Relaxed structures: Ba2SnIn

A uniaxial stress strained Ba2SnIn along [100]. Positive strain is tensile. Indices refer to the conventional cell of the ordered crystal (Cm). On the hexagonal axes of the simpler crystal in which In and Sn aren't told apart, [100] is of the type <10-10>. The atoms and the rest of the lattice relaxed, so that the only stress is the imposed one.

Ba2SnIn (Cm), -1.5% uniaxial strain along [100], relaxed in r2SCAN (VASP):
{"group": "Cm", "cell": {"a": 8.227, "b": 4.846, "c": 9.789, "beta": 106.19}, "sites": [["Ba", "2a", 0.1806, 0, 0.5328], ["Ba", "2a", 0.4955, 0.5, 0.9943], ["In", "2a", 0.2729, 0.5, 0.3175], ["Sn", "2a", 0.4039, 0, 0.2143]]}

Ba2SnIn (Cm), -1.5% uniaxial strain along [100], relaxed in PBEsol (GPAW) (doubtful: it relaxed to a cell whose proportions differ from the given one's by over 8%):
{"group": "Cm", "cell": {"a": 8.123, "b": 4.786, "c": 9.475, "beta": 106.49}, "sites": [["Ba", "2a", 0.1826, 0, 0.5388], ["Ba", "2a", 0.4933, 0.5, 0.9881], ["In", "2a", 0.2734, 0.5, 0.3182], ["Sn", "2a", 0.4037, 0, 0.2138]]}

Ba2SnIn (Cm), -3% uniaxial strain along [100], relaxed in r2SCAN (VASP):
{"group": "Cm", "cell": {"a": 8.101, "b": 4.871, "c": 9.804, "beta": 105.93}, "sites": [["Ba", "2a", 0.1848, 0, 0.5335], ["Ba", "2a", 0.4918, 0.5, 0.9938], ["In", "2a", 0.2736, 0.5, 0.3174], ["Sn", "2a", 0.4028, 0, 0.2143]]}

Ba2SnIn (Cm), -3% uniaxial strain along [100], relaxed in PBEsol (GPAW) (doubtful: it relaxed to a cell whose proportions differ from the given one's by over 8%):
{"group": "Cm", "cell": {"a": 7.998, "b": 4.814, "c": 9.489, "beta": 106.08}, "sites": [["Ba", "2a", 0.1863, 0, 0.5393], ["Ba", "2a", 0.49, 0.5, 0.9878], ["In", "2a", 0.2741, 0.5, 0.3181], ["Sn", "2a", 0.4026, 0, 0.2138]]}

Ba2SnIn (Cm), -4.5% uniaxial strain along [100], relaxed in r2SCAN (VASP):
{"group": "Cm", "cell": {"a": 7.974, "b": 4.902, "c": 9.814, "beta": 105.64}, "sites": [["Ba", "2a", 0.1894, 0, 0.5342], ["Ba", "2a", 0.4877, 0.5, 0.9933], ["In", "2a", 0.2744, 0.5, 0.3174], ["Sn", "2a", 0.4015, 0, 0.2141]]}

Ba2SnIn (Cm), -4.5% uniaxial strain along [100], relaxed in PBEsol (GPAW) (doubtful: it relaxed to a cell whose proportions differ from the given one's by over 8%):
{"group": "Cm", "cell": {"a": 7.873, "b": 4.847, "c": 9.494, "beta": 105.65}, "sites": [["Ba", "2a", 0.1905, 0, 0.54], ["Ba", "2a", 0.4861, 0.5, 0.9872], ["In", "2a", 0.275, 0.5, 0.3181], ["Sn", "2a", 0.4014, 0, 0.2136]]}

Ba2SnIn (Cm), -4.5% uniaxial strain along [100], other dimensions held, relaxed in r2SCAN (VASP):
{"group": "Cm", "cell": {"a": 7.977, "b": 4.823, "c": 9.732, "beta": 105.81}, "sites": [["Ba", "2a", 0.1877, 0, 0.5376], ["Ba", "2a", 0.489, 0.5, 0.99], ["In", "2a", 0.2741, 0.5, 0.3176], ["Sn", "2a", 0.4022, 0, 0.2139]]}

Ba2SnIn (Cm), -4.5% uniaxial strain along [100], other dimensions held, relaxed in PBEsol (GPAW) (doubtful: it relaxed to a cell whose proportions differ from the given one's by over 8%):
{"group": "Cm", "cell": {"a": 7.876, "b": 4.762, "c": 9.417, "beta": 106.15}, "sites": [["Ba", "2a", 0.19, 0, 0.5438], ["Ba", "2a", 0.4864, 0.5, 0.9836], ["In", "2a", 0.2748, 0.5, 0.3185], ["Sn", "2a", 0.4018, 0, 0.2132]]}
